Fe12Ni8B6Sn3 (Fm-3m)

The starting structure is that of Ni20B6Sn3 (Fm-3m), with the Ni on one of its sites replaced by Fe.

VASP relaxed the atoms and the lattice in PBE, with PBE PAW potentials (B, Fe_pv, Ni_pv, Sn_d), a 520 eV cutoff, Gaussian smearing of 0.1 eV and 4×4×4 k-points along the computed cell's own vectors. The spins are collinear and spin–orbit coupling is left out, so no moment has an orbital part. An atom's moment is the part within a sphere round it, so the atoms' moments needn't add up to the cell's. In a test, such moments on V to Ni lay typically 0.2 to 0.4 μB from measured ordered moments. In a test, a search of spin orders like the one below ended with antiparallel spins for three in four known antiferromagnets, and with parallel ones for seven in eight ferromagnets.

Computing times, on virtual CPUs of a shared Intel Xeon server
Method | k-points | Work | Runs | Total CPU time
PBE (VASP) | 4×4×4 | 1 cell of 29 atoms, relaxed | 4 | 34 h
A total includes any relaxation, mostly from another method's geometry, and further runs for band edges, spin states, other properties or references, whose cells and meshes can differ.

The PBE formation energy is against the pure elements, each relaxed by the same method, and has no fitted corrections. In a test on known compounds, such values lay typically 0.05 eV per atom from measured enthalpies, and over 0.18 in one case of ten. It doesn't show whether the crystal is stable against other compounds.

The crystal is cubic, Fm-3m (No. 225), with a = 10.739 Å. These and the sites are of the conventional cell, and the computed one has 29 atoms.

Element | Site | Position | Spin moment in PBE (μB)
B | 24e | 0, 0, 0.2763 | −0.09
Fe | 48h | 0, 0.1711, 0.1711 | 1.96
Ni | 32f | 0.1144, 0.1144, 0.3856 | 0.05
Sn | 8c | 1/4, 1/4, 1/4 | −0.07
Sn | 4a | 0, 0, 0 | −0.10

Net spin moment of the 29-atom cell: PBE gives 22.59 μB
Formation energy: PBE gives −0.177 eV/atom
Volume: PBE gives 10.68 Å³ per atom

In PBE the state given has parallel spins, and no gap or one of under 0.1 eV. Its spins started with sizes of 3 μB on Fe and 1.5 μB on Ni. The crystal was first relaxed from a start with parallel spins, and two other patterns of signs were then tried at that geometry. The first state is the one given. The nearest other had antiparallel spins that cancel, and lay 118 meV per atom of Fe above it. An order that wasn't tried may lie lower. The relaxation kept the symmetry of the atoms and their starting spins. Any distortions of under 0.02 Å were then averaged out.